Relaxed structures: In2AlBN4

In In2AlBN4, every N atom was replaced by P, As or Sb. Each began in the structure of In2AlBN4, and the atoms and the lattice relaxed within its symmetry.

In2AlBN4 (Cm), unstable to distortion according to a learned potential, relaxed in r2SCAN (doubtful: the result may have an error that comes from the set-up or the analysis):
{"group": "Cm", "cell": {"a": 11.396, "b": 3.19, "c": 5.618, "beta": 115.57}, "sites": [["Al", "2a", 0.2719, 0.5, 0.1096], ["B", "2a", 0.4911, 0, 0.1345], ["In", "2a", 0.0065, 0, 0.6899], ["In", "2a", 0.2322, 0, 0.5682], ["N", "2a", 0.0293, 0, 0.3137], ["N", "2a", 0.0752, 0.5, 0.9716], ["N", "2a", 0.3103, 0.5, 0.4581], ["N", "2a", 0.3336, 0, 0.0045]]}

In2AlBAs4 (Cm), relaxed in PBEsol (doubtful: the result may have an error that comes from the set-up or the analysis):
{"group": "Cm", "cell": {"a": 14.671, "b": 3.956, "c": 6.966, "beta": 116.25}, "sites": [["Al", "2a", 0.2598, 0.5, 0.0982], ["As", "2a", 0.0405, 0, 0.3299], ["As", "2a", 0.0697, 0.5, 0.9461], ["As", "2a", 0.312, 0.5, 0.4736], ["As", "2a", 0.3312, 0, 0.0019], ["B", "2a", 0.4951, 0, 0.1476], ["In", "2a", 0.0052, 0, 0.674], ["In", "2a", 0.2364, 0, 0.5788]]}

In2AlBSb4 (Cm), relaxed in PBEsol (doubtful: the result may have an error that comes from the set-up or the analysis):
{"group": "Cm", "cell": {"a": 15.873, "b": 4.265, "c": 7.516, "beta": 116.61}, "sites": [["Al", "2a", 0.2592, 0.5, 0.0982], ["B", "2a", 0.4964, 0, 0.1502], ["In", "2a", 0.0054, 0, 0.6718], ["In", "2a", 0.236, 0, 0.5796], ["Sb", "2a", 0.0413, 0, 0.333], ["Sb", "2a", 0.0688, 0.5, 0.9402], ["Sb", "2a", 0.3124, 0.5, 0.4779], ["Sb", "2a", 0.3304, 0, 0.9992]]}
